Computed properties of ZrHfCSi (R3m)

This crystal was built from ZrTiCSi (R3m; itself made from ZrTiC2 by substitution) by replacing Ti by Hf.

How was it computed?
Structure relaxed by PBE in the program VASP. Also run on that structure: r2SCAN (VASP). Relaxed separately: the machine-learned potential SevenNet-l3i5.

Computing times, on virtual CPUs of a shared server
Method | k-points | One run
PBE (VASP) | 12×12×12 | 2 min on 1 CPU
r2SCAN (VASP) | 12×12×12 | 4.6 min on 2 CPUs
SevenNet-l3i5 | n/a | under 1 s on 1 CPU
One run is the wall time to compute the 4-atom cell from scratch, at fixed geometry with those k-points, plus any analysis of its bands, orbitals and charges, which differs between methods.

A machine-learned potential finds that this structure, once disturbed, distorts and gains at least 20 meV per atom. The density of states is a broadened average over interpolated bands, and can be 20% or more from the value at the Fermi level itself. The formation energy's elemental references include diamond-cubic C. The Fermi velocity is from interpolated bands, which at times puts it 10 to 20% too low.

Where are the atoms?
Trigonal, R3m (No. 160, hexagonal axes), with a = 3.318 Å, c = 20.036 Å
C 3a (0, 0, 0.7516)
Si 3a (0, 0, 0.2491)
Hf 3a (0, 0, 0.4801)
Zr 3a (0, 0, 0.0193)

What does the calculation predict?
Property | PBE | SevenNet-l3i5 | r2SCAN
Formation energy (eV/atom) | −0.750 | −0.826 | n/a
Volume per atom (Å³) | 15.92 | 16.02 | n/a
Bulk modulus (GPa) | n/a | 159 | n/a
Density of states at E_F (states/eV per atom) | 0.36 | n/a | 0.34
Mean Fermi velocity (10⁵ m/s) | 5.6 | n/a | 6.1

It has no band gap in PBE, and the states at the Fermi level are mainly Zr d and Hf d.

What is known of its stability?
At 0 K, SevenNet-l3i5 finds no imaginary vibration in a supercell of 16 atoms.